Relaxed structures: NbFe2

Films of NbFe2 with (10-10) faces were cut to different thicknesses. Each has the bulk's composition, and bare surfaces. The in-plane lattice was held at the bulk's, and all atoms relaxed.

The (10-10) surface of NbFe2 (P63/mmc), 4.1 Å film, spin-polarized, relaxed in PBEsol (GPAW):
12
Lattice="4.7159 0 0 0 7.7554 0 0 0 15.78" pbc="T T F"
Fe 2.358 1.939 6.536
Nb 0 0.456 6.666
Nb 0 3.422 6.666
Fe 1.166 5.817 7.109
Fe 3.55 5.817 7.109
Fe 2.358 0 7.89
Fe 2.358 3.878 7.89
Fe 1.166 1.939 8.671
Fe 3.55 1.939 8.671
Nb 0 4.333 9.114
Nb 0 7.3 9.114
Fe 2.358 5.817 9.244

The (10-10) surface of NbFe2 (P63/mmc), 8.1 Å film, spin-polarized, relaxed in PBEsol (GPAW) (doubtful):
24
Lattice="4.7159 0 0 0 7.7554 0 0 0 19.8501" pbc="T T F"
Fe 2.358 1.939 6.493
Nb 0 0.471 6.665
Nb 0 3.407 6.665
Fe 1.129 5.817 7.205
Fe 3.587 5.817 7.205
Fe 2.358 3.898 7.769
Fe 2.358 7.735 7.769
Fe 1.162 1.939 8.557
Fe 3.554 1.939 8.557
Nb 0 4.375 9.299
Fe 2.358 5.817 9.261
Nb 0 7.258 9.299
Nb 2.358 0.497 10.551
Fe 0 1.939 10.589
Nb 2.358 3.38 10.551
Fe 1.196 5.817 11.293
Fe 3.52 5.817 11.293
Fe 0 0.021 12.081
Fe 0 3.857 12.081
Fe 1.229 1.939 12.645
Fe 3.487 1.939 12.645
Nb 2.358 4.348 13.185
Nb 2.358 7.285 13.185
Fe 0 5.817 13.357
